Relaxed structures: GeSi7C2

In GeSi7C2, a fraction x of the Ge atoms was replaced by Pb. Every composition used one cell of 20 atoms with 2 of these sites, and the atoms and the lattice relaxed.

GeSi7C2 (P1), relaxed in r2SCAN (VASP):
20
Lattice="6.1334 -0.0078 -0.0201 -2.0571 6.8152 0.0001 1.0721 2.1827 7.6927" pbc="T T T"
Si 3.973 1.199 0.776
Si 2.945 4.607 0.777
Si 0.003 1.86 1.134
Si -1.026 5.268 1.134
Si -0.124 3.681 2.547
Si -1.153 7.088 2.547
Si 3.098 0.935 2.882
Si 2.069 4.343 2.882
Si 3.288 2.852 4.123
Si 2.259 6.259 4.123
C 5.163 3.417 4.226
C 4.135 6.825 4.226
Ge 6.333 1.911 5.162
Ge 5.305 5.318 5.162
C 2.126 2.501 5.667
C 1.097 5.908 5.667
Si 1.939 4.303 6.624
Si 0.91 7.711 6.624
Si 4.078 4.949 7.149
Si 3.05 8.357 7.149

GeSi7C2 (started in P1), relaxed in PBEsol (VASP) (doubtful: it relaxed to a cell whose proportions differ from the given one's by over 8%):
{"group": "Cm", "cell": {"a": 11.707, "b": 3.541, "c": 8.79, "beta": 118.83}, "sites": [["C", "2a", 0.2041, 0, 0.5531], ["C", "2a", 0.4992, 0.5, 0.7375], ["Ge", "2a", 0.3056, 0.5, 0.6725], ["Si", "2a", 0.033, 0, 0.54], ["Si", "2a", 0.0715, 0.5, 0.8591], ["Si", "2a", 0.099, 0.5, 0.1457], ["Si", "2a", 0.199, 0, 0.3324], ["Si", "2a", 0.2877, 0.5, 0.9291], ["Si", "2a", 0.3901, 0, 0.1036], ["Si", "2a", 0.4105, 0, 0.3768]]}

PbGeSi14C4 (P1), relaxed in PBEsol (VASP) (doubtful: it relaxed to a cell whose proportions differ from the given one's by over 8%):
20
Lattice="6.2069 -0.0024 -0.0066 -2.0756 6.8855 -0.001 1.1041 2.2107 7.7648" pbc="T T T"
Si 3.994 1.248 0.834
Si 3.026 4.621 0.862
Si -0.007 1.864 1.141
Si -1.019 5.349 1.079
Si -0.159 3.743 2.504
Si -1.139 7.142 2.55
Si 2.04 4.338 2.915
Si 3.139 0.976 2.965
Si 2.289 6.274 4.132
Si 3.347 2.937 4.185
C 5.152 3.61 4.169
C 4.185 6.726 4.182
Ge 5.381 5.38 5.173
Pb 6.409 1.942 5.255
C 1.135 5.966 5.698
C 2.377 2.607 5.807
Si 2.022 4.384 6.706
Si 0.954 7.784 6.66
Si 4.179 5.039 7.213
Si 3.018 8.395 7.428
